Relaxed structures: Y3SnC

In Y3SnC, a fraction x of the Sn atoms was replaced by Ge. Every composition used one cell of 10 atoms with 2 of these sites, and the atoms and the lattice relaxed.

Y3SnC (Pm-3m), relaxed in WC (Quantum ESPRESSO):
{"group": "Pm-3m", "cell": {"a": 4.841}, "sites": [["C", "1b", 0.5, 0.5, 0.5], ["Sn", "1a", 0, 0, 0], ["Y", "3c", 0, 0.5, 0.5]]}

Y3SnC (Pm-3m), relaxed in HISS (our DFT code):
{"group": "Pm-3m", "cell": {"a": 4.875}, "sites": [["C", "1b", 0.5, 0.5, 0.5], ["Sn", "1a", 0, 0, 0], ["Y", "3c", 0, 0.5, 0.5]]}

Y3SnC (Pm-3m), relaxed in optB88-vdW (CP2K):
{"group": "Pm-3m", "cell": {"a": 4.895}, "sites": [["C", "1b", 0.5, 0.5, 0.5], ["Sn", "1a", 0, 0, 0], ["Y", "3c", 0, 0.5, 0.5]]}

Y6SnGeC2 (Fm-3m), relaxed in PBEsol (our DFT code):
{"group": "Fm-3m", "cell": {"a": 9.6}, "sites": [["C", "8c", 0.25, 0.25, 0.25], ["Ge", "4a", 0, 0, 0], ["Sn", "4b", 0, 0, 0.5], ["Y", "24d", 0, 0.25, 0.25]]}

Y6SnGeC2 (Fm-3m), relaxed in WC (Quantum ESPRESSO):
{"group": "Fm-3m", "cell": {"a": 9.613}, "sites": [["C", "8c", 0.25, 0.25, 0.25], ["Ge", "4a", 0, 0, 0], ["Sn", "4b", 0, 0, 0.5], ["Y", "24d", 0, 0.25, 0.25]]}

Y6SnGeC2 (Fm-3m), relaxed in r2SCAN-L (VASP):
{"group": "Fm-3m", "cell": {"a": 9.678}, "sites": [["C", "8c", 0.25, 0.25, 0.25], ["Ge", "4a", 0, 0, 0], ["Sn", "4b", 0, 0, 0.5], ["Y", "24d", 0, 0.25, 0.25]]}

Y6SnGeC2 (Fm-3m), relaxed in HISS (our DFT code):
{"group": "Fm-3m", "cell": {"a": 9.678}, "sites": [["C", "8c", 0.25, 0.25, 0.25], ["Ge", "4a", 0, 0, 0], ["Sn", "4b", 0, 0, 0.5], ["Y", "24d", 0, 0.25, 0.25]]}

Y6SnGeC2 (Fm-3m), relaxed in HSE06 (our DFT code):
{"group": "Fm-3m", "cell": {"a": 9.683}, "sites": [["C", "8c", 0.25, 0.25, 0.25], ["Ge", "4a", 0, 0, 0], ["Sn", "4b", 0, 0, 0.5], ["Y", "24d", 0, 0.25, 0.25]]}

Y6SnGeC2 (Fm-3m), relaxed in optB88-vdW (CP2K):
{"group": "Fm-3m", "cell": {"a": 9.718}, "sites": [["C", "8c", 0.25, 0.25, 0.25], ["Ge", "4a", 0, 0, 0], ["Sn", "4b", 0, 0, 0.5], ["Y", "24d", 0, 0.25, 0.25]]}

Y3GeC (Pm-3m), relaxed in r2SCAN-L (VASP):
{"group": "Pm-3m", "cell": {"a": 4.8}, "sites": [["C", "1b", 0.5, 0.5, 0.5], ["Ge", "1a", 0, 0, 0], ["Y", "3c", 0, 0.5, 0.5]]}

Y3GeC (Pm-3m), relaxed in HISS (our DFT code):
{"group": "Pm-3m", "cell": {"a": 4.8}, "sites": [["C", "1b", 0.5, 0.5, 0.5], ["Ge", "1a", 0, 0, 0], ["Y", "3c", 0, 0.5, 0.5]]}
